Relaxed structures: CdS

One point defect at a time was put into CdS: S vacancy (site 2 of 6); Cd vacancy (site 3 of 6); Cd vacancy (site 6 of 6). The perfect cell has 36 atoms. Its lattice was held, and the atoms relaxed.

CdS (P1), relaxed in PBEsol:
36
Lattice="-6.1801 3.5681 0.001 -6.1801 -3.5681 0.0005 2.0575 1.1908 20.1599" pbc="T T T"
Cd -8.24 0 0.001
Cd -4.12 0 0.001
Cd 0 0 0
S -6.18 -1.189 0.838
S -2.06 -1.189 0.838
S -4.12 2.379 0.838
Cd -6.181 -1.19 3.362
Cd -2.061 -1.19 3.361
Cd -4.121 2.379 3.362
S -4.121 -2.379 4.199
S -6.181 1.189 4.199
S -2.061 1.189 4.199
Cd -4.12 -2.378 6.722
Cd -6.18 1.19 6.723
Cd -2.06 1.19 6.722
S -8.24 0.001 7.557
S -4.12 0.001 7.556
S 0 0.001 7.556
Cd -8.242 0.001 10.08
Cd -4.122 0.001 10.08
Cd -0.001 0.001 10.079
S -4.121 -2.378 10.918
S -6.182 1.19 10.919
S -2.061 1.19 10.918
Cd -4.122 -2.378 13.442
Cd -6.182 1.19 13.442
Cd -2.062 1.19 13.442
S -6.182 -1.189 14.276
S -2.062 -1.189 14.275
S -4.122 2.38 14.276
Cd -6.182 -1.188 16.799
Cd -2.062 -1.188 16.799
Cd -4.122 2.38 16.799
S -4.122 -2.377 17.637
S -6.182 1.191 17.638
S -2.062 1.191 17.637

A neutral S vacancy (site 2 of 6) in CdS (P1), 36-atom cell, relaxed in PBEsol:
35
Lattice="-6.1801 3.5681 0.001 -6.1801 -3.5681 0.0005 2.0575 1.1908 20.1599" pbc="T T T"
Cd -6.175 -3.562 0.013
S -6.187 -1.166 0.85
S -2.067 -1.19 0.849
S -4.105 2.367 0.849
Cd -6.213 -1.166 3.399
Cd -4.114 2.338 3.398
Cd -8.218 2.39 3.399
S -10.307 1.185 4.197
S -6.18 1.192 4.341
S -2.058 1.184 4.341
Cd -4.123 -2.376 6.701
Cd -6.175 1.178 6.917
Cd -2.068 1.178 6.916
S -4.122 -0.073 7.749
S -8.297 0.025 7.721
S -6.127 3.593 7.722
Cd -4.121 -0.351 10.311
Cd -8.444 0.126 10.273
Cd 0.196 0.123 10.272
S -6.165 1.181 10.899
S -2.079 1.183 10.899
Cd -4.121 -2.355 12.783
Cd -6.18 1.204 13.445
Cd -2.061 1.206 13.444
S -6.078 -1.234 14.121
S -2.164 -1.234 14.118
S -4.121 2.521 14.113
Cd -6.143 -1.201 16.67
Cd -2.099 -1.201 16.664
Cd -4.121 2.436 16.664
S -6.181 1.201 17.529
S -2.062 1.199 17.529
S -4.119 -2.367 17.634
Cd -6.186 1.198 20.083
Cd -2.063 1.19 20.084

A neutral Cd vacancy (site 3 of 6) in CdS (P1), 36-atom cell, relaxed in PBEsol:
35
Lattice="-6.1801 3.5681 0.001 -6.1801 -3.5681 0.0005 2.0575 1.1908 20.1599" pbc="T T T"
Cd -8.238 0 0.049
Cd -4.12 0.002 0.049
Cd 0 0 0.045
S -6.176 -1.191 0.894
S -2.062 -1.19 0.893
S -4.12 2.384 0.893
Cd -6.117 -1.223 3.462
Cd -2.119 -1.223 3.46
Cd -4.118 2.451 3.46
S -6.178 1.191 4.216
S -2.058 1.191 4.216
S -10.298 1.191 4.374
Cd -6.177 1.192 6.786
Cd -2.058 1.192 6.786
S -4.118 -0.078 7.464
S -8.306 0.042 7.464
S 0.07 0.042 7.463
Cd -8.254 0.005 9.949
Cd -4.123 -0.013 9.948
Cd 0.006 0.005 9.947
S -4.124 -2.38 10.887
S -6.184 1.188 10.859
S -2.064 1.189 10.859
Cd -4.124 -2.379 13.403
Cd -6.186 1.189 13.382
Cd -2.065 1.188 13.381
S -6.189 -1.188 14.264
S -2.061 -1.188 14.267
S -4.125 2.374 14.264
Cd -6.185 -1.187 16.796
Cd -2.061 -1.187 16.801
Cd -4.123 2.378 16.796
S -4.124 -2.378 17.661
S -6.182 1.19 17.666
S -2.063 1.192 17.665

A neutral Cd vacancy (site 6 of 6) in CdS (P1), 36-atom cell, relaxed in PBEsol:
35
Lattice="-6.1801 3.5681 0.001 -6.1801 -3.5681 0.0005 2.0575 1.1908 20.1599" pbc="T T T"
Cd -8.24 0 0.001
S -6.179 -1.19 0.865
S -2.06 -1.188 0.864
S -4.121 2.378 0.865
Cd -6.178 -1.189 3.407
Cd -2.059 -1.187 3.406
Cd -4.119 2.38 3.407
S -10.296 1.189 4.256
S -6.181 1.189 4.253
S -2.058 1.194 4.254
Cd -10.236 1.159 6.823
Cd -6.237 1.158 6.819
Cd -2.055 1.261 6.822
S -4.117 0.004 7.575
S -6.176 3.57 7.575
S -8.235 0.003 7.727
Cd -4.121 0.002 10.148
Cd -6.18 3.568 10.148
S -10.234 1.152 10.827
S -6.251 1.15 10.825
S -2.06 1.268 10.826
Cd -10.301 1.185 13.312
Cd -6.193 1.184 13.311
Cd -2.066 1.194 13.31
S -6.183 -1.193 14.227
S -2.066 -1.187 14.226
S -4.13 2.375 14.225
Cd -6.183 -1.189 16.746
Cd -2.064 -1.188 16.746
Cd -4.126 2.378 16.745
S -10.303 1.189 17.628
S -6.185 1.189 17.63
S -2.065 1.191 17.627
Cd -2.063 1.191 20.156
Cd 2.058 1.19 20.156
